Relaxed structures: MgZnO2

Biaxial strain was applied to MgZnO2 in the (0001) plane. Positive strain is tensile. The atoms and the rest of the lattice relaxed, so that the only stress is the imposed one.

MgZnO2 (P3m1), relaxed in WC (Quantum ESPRESSO):
{"group": "P3m1", "cell": {"a": 3.267, "c": 5.126}, "sites": [["Mg", "1a", 0, 0, 0.4931], ["O", "1a", 0, 0, 0.8814], ["O", "1c", "2/3", "1/3", 0.3861], ["Zn", "1c", "2/3", "1/3", 0]]}

MgZnO2 (P3m1), relaxed in PBEsol+D3(BJ) (SIESTA):
{"group": "P3m1", "cell": {"a": 3.261, "c": 5.047}, "sites": [["Mg", "1a", 0, 0, 0.491], ["O", "1a", 0, 0, 0.884], ["O", "1c", "2/3", "1/3", 0.3879], ["Zn", "1c", "2/3", "1/3", 0.9978]]}

MgZnO2 (P3m1), -0.75% biaxial strain in the (0001) plane, relaxed in PBEsol (VASP):
{"group": "P3m1", "cell": {"a": 3.243, "c": 5.173}, "sites": [["Mg", "1a", 0, 0, 0.4952], ["O", "1a", 0, 0, 0.8789], ["O", "1c", "2/3", "1/3", 0.3843], ["Zn", "1c", "2/3", "1/3", 0.0022]]}

MgZnO2 (P3m1), -0.75% biaxial strain in the (0001) plane, relaxed in WC (Quantum ESPRESSO):
{"group": "P3m1", "cell": {"a": 3.243, "c": 5.174}, "sites": [["Mg", "1a", 0, 0, 0.4952], ["O", "1a", 0, 0, 0.8791], ["O", "1c", "2/3", "1/3", 0.3841], ["Zn", "1c", "2/3", "1/3", 0.0022]]}

MgZnO2 (P3m1), -0.75% biaxial strain in the (0001) plane, relaxed in PBEsol+D3(BJ) (SIESTA):
{"group": "P3m1", "cell": {"a": 3.237, "c": 5.096}, "sites": [["Mg", "1a", 0, 0, 0.4934], ["O", "1a", 0, 0, 0.8815], ["O", "1c", "2/3", "1/3", 0.3856], ["Zn", "1c", "2/3", "1/3", 0.0002]]}

MgZnO2 (P3m1), -1.5% biaxial strain in the (0001) plane, relaxed in PBEsol (VASP):
{"group": "P3m1", "cell": {"a": 3.218, "c": 5.214}, "sites": [["Mg", "1a", 0, 0, 0.497], ["O", "1a", 0, 0, 0.8767], ["O", "1c", "2/3", "1/3", 0.3825], ["Zn", "1c", "2/3", "1/3", 0.0044]]}

MgZnO2 (P3m1), -1.5% biaxial strain in the (0001) plane, relaxed in WC (Quantum ESPRESSO):
{"group": "P3m1", "cell": {"a": 3.218, "c": 5.214}, "sites": [["Mg", "1a", 0, 0, 0.497], ["O", "1a", 0, 0, 0.877], ["O", "1c", "2/3", "1/3", 0.3823], ["Zn", "1c", "2/3", "1/3", 0.0043]]}

MgZnO2 (P3m1), -1.5% biaxial strain in the (0001) plane, relaxed in PBEsol+D3(BJ) (SIESTA):
{"group": "P3m1", "cell": {"a": 3.212, "c": 5.147}, "sites": [["Mg", "1a", 0, 0, 0.4957], ["O", "1a", 0, 0, 0.879], ["O", "1c", "2/3", "1/3", 0.3833], ["Zn", "1c", "2/3", "1/3", 0.0026]]}

MgZnO2 (P3m1), -2.25% biaxial strain in the (0001) plane, relaxed in PBEsol (VASP):
{"group": "P3m1", "cell": {"a": 3.194, "c": 5.253}, "sites": [["Mg", "1a", 0, 0, 0.4987], ["O", "1a", 0, 0, 0.8747], ["O", "1c", "2/3", "1/3", 0.3808], ["Zn", "1c", "2/3", "1/3", 0.0064]]}

MgZnO2 (P3m1), -2.25% biaxial strain in the (0001) plane, relaxed in WC (Quantum ESPRESSO):
{"group": "P3m1", "cell": {"a": 3.194, "c": 5.253}, "sites": [["Mg", "1a", 0, 0, 0.4987], ["O", "1a", 0, 0, 0.875], ["O", "1c", "2/3", "1/3", 0.3806], ["Zn", "1c", "2/3", "1/3", 0.0063]]}

MgZnO2 (P3m1), -2.25% biaxial strain in the (0001) plane, relaxed in PBEsol+D3(BJ) (SIESTA):
{"group": "P3m1", "cell": {"a": 3.188, "c": 5.195}, "sites": [["Mg", "1a", 0, 0, 0.4977], ["O", "1a", 0, 0, 0.8768], ["O", "1c", "2/3", "1/3", 0.3812], ["Zn", "1c", "2/3", "1/3", 0.0049]]}

MgZnO2 (P3m1), -2.25% biaxial strain in the (0001) plane, other dimensions held, relaxed in PBEsol (VASP):
{"group": "P3m1", "cell": {"a": 3.194, "c": 5.13}, "sites": [["Mg", "1a", 0, 0, 0.496], ["O", "1a", 0, 0, 0.8774], ["O", "1c", "2/3", "1/3", 0.384], ["Zn", "1c", "2/3", "1/3", 0.0032]]}

MgZnO2 (P3m1), -2.25% biaxial strain in the (0001) plane, other dimensions held, relaxed in WC (Quantum ESPRESSO):
{"group": "P3m1", "cell": {"a": 3.194, "c": 5.126}, "sites": [["Mg", "1a", 0, 0, 0.4959], ["O", "1a", 0, 0, 0.8777], ["O", "1c", "2/3", "1/3", 0.384], ["Zn", "1c", "2/3", "1/3", 0.003]]}

MgZnO2 (P3m1), -2.25% biaxial strain in the (0001) plane, other dimensions held, relaxed in PBEsol+D3(BJ) (SIESTA):
{"group": "P3m1", "cell": {"a": 3.188, "c": 5.045}, "sites": [["Mg", "1a", 0, 0, 0.494], ["O", "1a", 0, 0, 0.8804], ["O", "1c", "2/3", "1/3", 0.3855], ["Zn", "1c", "2/3", "1/3", 0.0007]]}
